Crystal record: Cr3Mo2WB6 (C2)

Cr3Mo2WB6 was built from TaMoB2 (Amm2) by replacing 33.3% of the Mo by W in an ordered pattern, then replacing Ta by Cr.

Method
r2SCAN: meta-GGA DFT (our DFT code), gave the structure
HSE06: hybrid DFT (our DFT code), relaxed for itself
PBEsol: plane-wave DFT (our DFT code), relaxed for itself

Computing times, on virtual CPUs of a shared AMD EPYC server
Method | k-points | One run
r2SCAN (our DFT code) | 7×6×6 | 76 s on 1 CPU
PBEsol (our DFT code) | 7×6×6 | 72 s on 1 CPU
LAK (VASP) | 7×6×6 | not given
MS0 (VASP) | 7×6×6 | not given
HSE06 (our DFT code) | 7×6×6 | 89 s on 4 CPUs
HISS (our DFT code) | 7×6×6 | 81 s on 4 CPUs
RPA@r2SCAN (VASP) | n/a | not given
One run is the wall time to compute the 12-atom cell from scratch, at fixed geometry with those k-points, plus any analysis of its bands, orbitals and charges, which differs between methods. The RPA's time for a cell covers about twenty starts of its program, on the primitive cell and several k-meshes, which count as one run.

The properties listed below are for a state with no moment on Cr. HSE06 tends to make a metal's bands too wide and its moments too large, so a GGA is often nearer to measurement. The density of states is a broadened average over interpolated bands, and can be 20% or more from the value at the Fermi level itself.

Structure
{"space_group": "C2 (No. 5)", "abc_angstrom": [6.726, 8.17, 4.275], "angles": [90, 107.62, 90], "sites": [["B", "4c", 0.3331, 0.6299, 0.1667], ["B", "2b", 0, 0.6297, 0.5], ["B", "2a", 0, 0.2526, 0], ["B", "4c", 0.3332, 0.2527, 0.6661], ["W", "2a", 0, 0.5379, 0], ["Mo", "4c", 0.166, 0.0391, 0.3336], ["Cr", "4c", 0.3325, 0.3278, 0.1654], ["Cr", "2b", 0, 0.3287, 0.5]]}

Properties
Property | r2SCAN | HSE06 | PBEsol
Formation energy (eV/atom) | −0.415 | −0.233 | −0.518
Volume per atom (Å³) | 9.33 | 9.19 | 9.23
Bulk modulus (GPa) | n/a | n/a | 326
Density of states within 0.4 eV of E_F (states/eV per atom) | 0.53 | 0.37 | 0.61
Shear modulus (GPa) | n/a | n/a | 211
Debye temperature from elasticity (K) | n/a | n/a | 764

It has no band gap in r2SCAN, and the states at the Fermi level are mainly Cr d and Mo d. It has none in HSE06 or HISS either.

Stability
At 0 K, r2SCAN finds no imaginary vibration at the zone centre. The RPA's numerical error is about 5 meV per atom in a crystal with a clear gap and 15 in one without, or at times three times that, so it doesn't resolve smaller differences. Its formation energies count from magnetic elements whose own energies can be 0.1 to 0.2 eV per atom off. In RPA@r2SCAN (VASP), at the r2SCAN geometry, this crystal's formation energy from the elements is −0.455 eV/atom.